Crystal record: YTaO4 (Cmmm)

This crystal was derived from ScTaO4 (Cmmm; itself made from TiO2 by substitution) by replacing Sc by Y.

Structure relaxed by PBE in the program VASP. Also run on that structure: the hybrid r2SCAN0 (VASP) and SCAN (GPAW). Relaxed separately: the machine-learned potential SevenNet-l3i5.

A machine-learned potential finds that this structure, once disturbed, distorts and gains at least 17 meV per atom. The r2SCAN0 k-mesh misses a band edge, which was reached by a step of 0.17 eV along the PBE bands.

Orthorhombic, Cmmm (No. 65), with a = 6.963 Å, b = 7.198 Å, c = 3.239 Å
O 4j (0, 0.323, 1/2), 4g (0.218, 0, 0)
Y 2d (0, 0, 1/2)
Ta 2b (0, 1/2, 0)

Y has 6 O at 2.22 to 2.32 Å; Ta has 6 O at 1.96 to 2.06 Å.

Property | Method and value
Band gap (eV) | PBE gives 2.66, r2SCAN0 gives 5.25, SCAN gives 3.07
Formation energy (eV/atom) | PBE gives −3.160, SevenNet-l3i5 gives −3.128
Volume per atom (Å³) | PBE gives 13.53, SevenNet-l3i5 gives 13.66
Bulk modulus (GPa) | PBE gives 172, SevenNet-l3i5 gives 172
Harmonic-mean hole mass (m_e) | PBE gives 2.43
Mean electronic permittivity | PBE gives 4.83
Shear modulus (GPa) | PBE gives 79, SevenNet-l3i5 gives 72
Highest TO phonon at Γ (cm⁻¹) | PBE gives 782, SevenNet-l3i5 gives 778

In PBE the gap is nearly direct; the valence edge is mainly O p; the conduction edge is mainly Ta d.

A sample of this composition has been made, with a cell that fits P2/c (Lepple et al., 2020).

At 0 K, PBE finds it unstable, with imaginary vibration at the zone centre (down to 128i cm⁻¹).

Computing times, on virtual CPUs of a shared server
Method | k-points | One run
PBE (VASP) | 5×5×8 | not given
SCAN (GPAW) | 5×5×8 | 4 min on 2 CPUs
r2SCAN0 (VASP) | 3×3×5 | not given
SevenNet-l3i5 | n/a | under 1 s on 1 CPU
One run is the wall time to compute the 6-atom cell from scratch, at fixed geometry with those k-points, plus any analysis of its bands, orbitals and charges, which differs between methods.